Relaxed structures: Mg3Mn2HgS6

In Mg3Mn2HgS6, every S atom was replaced by Se or Te. Each began in the structure of Mg3Mn2HgS6, and the atoms and the lattice relaxed within its symmetry.

Mg3Mn2HgS6 (P3m1), spin-polarized, not the ground state, relaxed in LDA+U (VASP):
{"group": "P3m1", "cell": {"a": 4.014, "c": 19.239}, "sites": [["Hg", "1a", 0, 0, 0.5023], ["Mg", "1a", 0, 0, 0.8345], ["Mg", "1c", "2/3", "1/3", 0.3267], ["Mg", "1c", "2/3", "1/3", 0.9989], ["Mn", "1a", 0, 0, 0.1632], ["Mn", "1c", "2/3", "1/3", 0.6706], ["S", "1a", 0, 0, 0.2888], ["S", "1a", 0, 0, 0.6333], ["S", "1a", 0, 0, 0.9606], ["S", "1c", "2/3", "1/3", 0.1252], ["S", "1c", "2/3", "1/3", 0.4534], ["S", "1c", "2/3", "1/3", 0.7963]]}

Mg3Mn2HgSe6 (P3m1), spin-polarized, not the ground state, relaxed in PBEsol (our DFT code):
{"group": "P3m1", "cell": {"a": 4.219, "c": 20.268}, "sites": [["Hg", "1a", 0, 0, 0.5036], ["Mg", "1a", 0, 0, 0.8331], ["Mg", "1c", "2/3", "1/3", 0.0006], ["Mg", "1c", "2/3", "1/3", 0.3271], ["Mn", "1a", 0, 0, 0.1637], ["Mn", "1c", "2/3", "1/3", 0.6692], ["Se", "1a", 0, 0, 0.287], ["Se", "1a", 0, 0, 0.6343], ["Se", "1a", 0, 0, 0.96], ["Se", "1c", "2/3", "1/3", 0.1279], ["Se", "1c", "2/3", "1/3", 0.4547], ["Se", "1c", "2/3", "1/3", 0.7926]]}

Mg3Mn2HgSe6 (P3m1), spin-polarized, not the ground state, relaxed in r2SCAN (our DFT code):
{"group": "P3m1", "cell": {"a": 4.24, "c": 20.521}, "sites": [["Hg", "1a", 0, 0, 0.503], ["Mg", "1a", 0, 0, 0.8343], ["Mg", "1c", "2/3", "1/3", 0.3275], ["Mg", "1c", "2/3", "1/3", 0.9997], ["Mn", "1a", 0, 0, 0.1641], ["Mn", "1c", "2/3", "1/3", 0.6704], ["Se", "1a", 0, 0, 0.2883], ["Se", "1a", 0, 0, 0.6331], ["Se", "1a", 0, 0, 0.9599], ["Se", "1c", "2/3", "1/3", 0.1256], ["Se", "1c", "2/3", "1/3", 0.4536], ["Se", "1c", "2/3", "1/3", 0.7946]]}

Mg3Mn2HgSe6 (P3m1), spin-polarized, not the ground state, relaxed in r2SCAN+rVV10 (our DFT code):
{"group": "P3m1", "cell": {"a": 4.222, "c": 20.438}, "sites": [["Hg", "1a", 0, 0, 0.5032], ["Mg", "1a", 0, 0, 0.8341], ["Mg", "1c", "2/3", "1/3", 0.3276], ["Mg", "1c", "2/3", "1/3", 0.9998], ["Mn", "1a", 0, 0, 0.1642], ["Mn", "1c", "2/3", "1/3", 0.6701], ["Se", "1a", 0, 0, 0.2884], ["Se", "1a", 0, 0, 0.633], ["Se", "1a", 0, 0, 0.9599], ["Se", "1c", "2/3", "1/3", 0.1257], ["Se", "1c", "2/3", "1/3", 0.4536], ["Se", "1c", "2/3", "1/3", 0.7944]]}

Mg3Mn2HgTe6 (P3m1), spin-polarized, not the ground state, relaxed in PBEsol (our DFT code):
{"group": "P3m1", "cell": {"a": 4.529, "c": 21.974}, "sites": [["Hg", "1a", 0, 0, 0.5037], ["Mg", "1a", 0, 0, 0.8322], ["Mg", "1c", "2/3", "1/3", 0.002], ["Mg", "1c", "2/3", "1/3", 0.3303], ["Mn", "1a", 0, 0, 0.165], ["Mn", "1c", "2/3", "1/3", 0.6665], ["Te", "1a", 0, 0, 0.2875], ["Te", "1a", 0, 0, 0.6318], ["Te", "1a", 0, 0, 0.9591], ["Te", "1c", "2/3", "1/3", 0.1293], ["Te", "1c", "2/3", "1/3", 0.4577], ["Te", "1c", "2/3", "1/3", 0.789]]}

Mg3Mn2HgTe6 (P3m1), spin-polarized, not the ground state, relaxed in r2SCAN (our DFT code):
{"group": "P3m1", "cell": {"a": 4.568, "c": 22.271}, "sites": [["Hg", "1a", 0, 0, 0.5027], ["Mg", "1a", 0, 0, 0.8332], ["Mg", "1c", "2/3", "1/3", 0.0008], ["Mg", "1c", "2/3", "1/3", 0.3304], ["Mn", "1a", 0, 0, 0.1656], ["Mn", "1c", "2/3", "1/3", 0.6678], ["Te", "1a", 0, 0, 0.2891], ["Te", "1a", 0, 0, 0.6304], ["Te", "1a", 0, 0, 0.9591], ["Te", "1c", "2/3", "1/3", 0.1269], ["Te", "1c", "2/3", "1/3", 0.4566], ["Te", "1c", "2/3", "1/3", 0.7913]]}

Mg3Mn2HgTe6 (P3m1), spin-polarized, not the ground state, relaxed in LDA+U (VASP):
{"group": "P3m1", "cell": {"a": 4.514, "c": 21.987}, "sites": [["Hg", "1a", 0, 0, 0.5021], ["Mg", "1a", 0, 0, 0.8332], ["Mg", "1c", "2/3", "1/3", 0.0006], ["Mg", "1c", "2/3", "1/3", 0.3311], ["Mn", "1a", 0, 0, 0.1657], ["Mn", "1c", "2/3", "1/3", 0.6673], ["Te", "1a", 0, 0, 0.2899], ["Te", "1a", 0, 0, 0.6292], ["Te", "1a", 0, 0, 0.9591], ["Te", "1c", "2/3", "1/3", 0.1267], ["Te", "1c", "2/3", "1/3", 0.4574], ["Te", "1c", "2/3", "1/3", 0.7916]]}

Mg3Mn2HgTe6 (P3m1), spin-polarized, not the ground state, relaxed in r2SCAN+rVV10 (our DFT code):
{"group": "P3m1", "cell": {"a": 4.544, "c": 22.169}, "sites": [["Hg", "1a", 0, 0, 0.5029], ["Mg", "1a", 0, 0, 0.8331], ["Mg", "1c", "2/3", "1/3", 0.0009], ["Mg", "1c", "2/3", "1/3", 0.3306], ["Mn", "1a", 0, 0, 0.1657], ["Mn", "1c", "2/3", "1/3", 0.6675], ["Te", "1a", 0, 0, 0.2892], ["Te", "1a", 0, 0, 0.6303], ["Te", "1a", 0, 0, 0.959], ["Te", "1c", "2/3", "1/3", 0.1271], ["Te", "1c", "2/3", "1/3", 0.4568], ["Te", "1c", "2/3", "1/3", 0.791]]}

Mg3Mn2HgSe6 (P3m1), held on the lattice of Mg3Mn2HgS6, spin-polarized, relaxed in HSE06 (our DFT code):
{"group": "P3m1", "cell": {"a": 4.061, "c": 19.529}, "sites": [["Hg", "1a", 0, 0, 0.5031], ["Mg", "1a", 0, 0, 0.8348], ["Mg", "1c", "2/3", "1/3", 0.3259], ["Mg", "1c", "2/3", "1/3", 0.9986], ["Mn", "1a", 0, 0, 0.1631], ["Mn", "1c", "2/3", "1/3", 0.6712], ["Se", "1a", 0, 0, 0.2888], ["Se", "1a", 0, 0, 0.6337], ["Se", "1a", 0, 0, 0.9608], ["Se", "1c", "2/3", "1/3", 0.1248], ["Se", "1c", "2/3", "1/3", 0.4521], ["Se", "1c", "2/3", "1/3", 0.797]]}

Mg3Mn2HgSe6 (P3m1), held on the lattice of Mg3Mn2HgS6, spin-polarized, relaxed in PBEsol (our DFT code):
{"group": "P3m1", "cell": {"a": 4.024, "c": 19.264}, "sites": [["Hg", "1a", 0, 0, 0.5059], ["Mg", "1a", 0, 0, 0.8333], ["Mg", "1c", "2/3", "1/3", 0.0001], ["Mg", "1c", "2/3", "1/3", 0.3253], ["Mn", "1a", 0, 0, 0.1617], ["Mn", "1c", "2/3", "1/3", 0.6691], ["Se", "1a", 0, 0, 0.2863], ["Se", "1a", 0, 0, 0.6372], ["Se", "1a", 0, 0, 0.9607], ["Se", "1c", "2/3", "1/3", 0.1279], ["Se", "1c", "2/3", "1/3", 0.4527], ["Se", "1c", "2/3", "1/3", 0.7938]]}

Mg3Mn2HgSe6 (P3m1), held on the lattice of Mg3Mn2HgS6, spin-polarized, relaxed in r2SCAN (our DFT code):
{"group": "P3m1", "cell": {"a": 4.047, "c": 19.518}, "sites": [["Hg", "1a", 0, 0, 0.5043], ["Mg", "1a", 0, 0, 0.8347], ["Mg", "1c", "2/3", "1/3", 0.3255], ["Mg", "1c", "2/3", "1/3", 0.9991], ["Mn", "1a", 0, 0, 0.1631], ["Mn", "1c", "2/3", "1/3", 0.6713], ["Se", "1a", 0, 0, 0.2879], ["Se", "1a", 0, 0, 0.6347], ["Se", "1a", 0, 0, 0.9606], ["Se", "1c", "2/3", "1/3", 0.1252], ["Se", "1c", "2/3", "1/3", 0.4515], ["Se", "1c", "2/3", "1/3", 0.7962]]}

Mg3Mn2HgSe6 (P3m1), held on the lattice of Mg3Mn2HgS6, spin-polarized, relaxed in r2SCAN+rVV10 (our DFT code):
{"group": "P3m1", "cell": {"a": 4.032, "c": 19.451}, "sites": [["Hg", "1a", 0, 0, 0.5045], ["Mg", "1a", 0, 0, 0.8346], ["Mg", "1c", "2/3", "1/3", 0.3255], ["Mg", "1c", "2/3", "1/3", 0.9992], ["Mn", "1a", 0, 0, 0.1631], ["Mn", "1c", "2/3", "1/3", 0.6712], ["Se", "1a", 0, 0, 0.2879], ["Se", "1a", 0, 0, 0.6347], ["Se", "1a", 0, 0, 0.9605], ["Se", "1c", "2/3", "1/3", 0.1253], ["Se", "1c", "2/3", "1/3", 0.4514], ["Se", "1c", "2/3", "1/3", 0.796]]}
